Fe3SbO4F3 (R32)

The starting structure is that of Sn3PO4F3 (R3), with Sn replaced by Fe, and P replaced by Sb.

Method
VASP relaxed the atoms and the lattice in PBE+U, with PBE PAW potentials (O, F, Fe_pv, Sb), a 520 eV cutoff, Gaussian smearing of 0.05 eV, U = 5.3 eV on Fe d and 3×3×3 k-points along the computed cell's own vectors. r2SCAN was run once at that geometry, with no U, from the same starting spins. The spins are collinear and spin–orbit coupling is left out, so no moment has an orbital part. An atom's moment is the part within a sphere round it, so the atoms' moments needn't add up to the cell's. In a test, such moments on V to Ni lay typically 0.2 to 0.4 μB from measured ordered moments. In a test, a search of spin orders like the one below ended with antiparallel spins for three in four known antiferromagnets, and with parallel ones for seven in eight ferromagnets.

Computing times, on virtual CPUs of a shared server
Method | k-points | Work | Runs | Total CPU time
PBE+U (VASP) | 3×3×3 | 1 cell of 22 atoms, relaxed | 8 | 11 h
r2SCAN (VASP) | 3×3×3 | 1 cell of 22 atoms, fixed geometry | 1 | 1.8 h
A total includes any relaxation, mostly from another method's geometry, and further runs for band edges, spin states, other properties or references, whose cells and meshes can differ.

A machine-learned potential finds that the relaxed structure, once disturbed, distorts and gains about 31 meV per atom or more. The atoms moved far, or the cell changed much in shape, as it relaxed. So its bonds may not be those of the starting structure. The PBE+U formation energy is against the pure elements, each relaxed by the same method but with no U on Fe. It includes the fitted corrections of Wang et al. (2021) that the Materials Project uses: −0.687 eV for each O, −0.462 eV for each F and −2.256 eV for each Fe. In a test on known compounds, such values lay typically 0.05 eV per atom from measured enthalpies, and over 0.18 in one case of ten. It doesn't show whether the crystal is stable against other compounds.

Results
Property | Method and value
Net spin moment of the 22-atom cell | PBE+U gives 0.00 μB, r2SCAN gives 0.00 μB
Formation energy | PBE+U gives −1.941 eV/atom
Volume | PBE+U gives 21.61 Å³ per atom

In PBE+U the state given has antiparallel spins that cancel, and a gap at the computed k-points. Its spins started with sizes of 5 μB on Fe. The cell was doubled to hold this order. The crystal was first relaxed from a start with parallel spins, and two other patterns of signs were then tried at that geometry. The lower lay 14 meV per atom of Fe below the first state, so it was relaxed in its turn and is the one given. The first had parallel spins, with a net moment of 24.00 μB for this cell. An order that wasn't tried may lie lower. The relaxation kept the symmetry of the atoms and their starting spins. Any distortions of under 0.02 Å were then averaged out. The crystal started in the space group R3 and ended in R32. That change may belong to this one state at 0 K, and need not be seen in a sample.

Structure
The crystal is trigonal (R32). Its 22-atom cell in fractional coordinates:
a, b, c = 7.675, 8.553, 8.553 Å; α, β, γ = 117.8°, 81.4°, 81.4°
O 0.2409 0 0
O 0.057 0.8678 0.7355
O 0.4247 0.2645 0.1322
O 0.4909 0.8678 0.1322
O 0.7409 0 0
O 0.557 0.8678 0.7355
O 0.9247 0.2645 0.1322
O 0.9909 0.8678 0.1322
F 0.9909 0.5568 0.4432
F 0.2692 0.8865 0.4432
F 0.2125 0.5568 0.1135
F 0.4909 0.5568 0.4432
F 0.7692 0.8865 0.4432
F 0.7125 0.5568 0.1135
Fe 0.3363 0.8091 0.6182
Fe 0.2409 0.8091 0.1909
Fe 0.1454 0.3818 0.1909
Fe 0.8363 0.8091 0.6182
Fe 0.7409 0.8091 0.1909
Fe 0.6454 0.3818 0.1909
Sb 0.4909 0 0
Sb 0.9909 0 0

Spin moments in μB, in the same order of atoms:
PBE+U: 0.00 0.00 0.00 0.00 0.00 0.00 0.00 0.00 0.00 0.00 0.00 0.00 0.00 0.00 3.75 −3.75 3.75 −3.75 3.75 −3.75 0.00 0.00
r2SCAN: 0.00 0.00 0.00 0.00 0.00 0.00 0.00 0.00 0.00 0.00 0.00 0.00 0.00 0.00 3.64 −3.64 3.64 −3.64 3.64 −3.64 0.00 0.00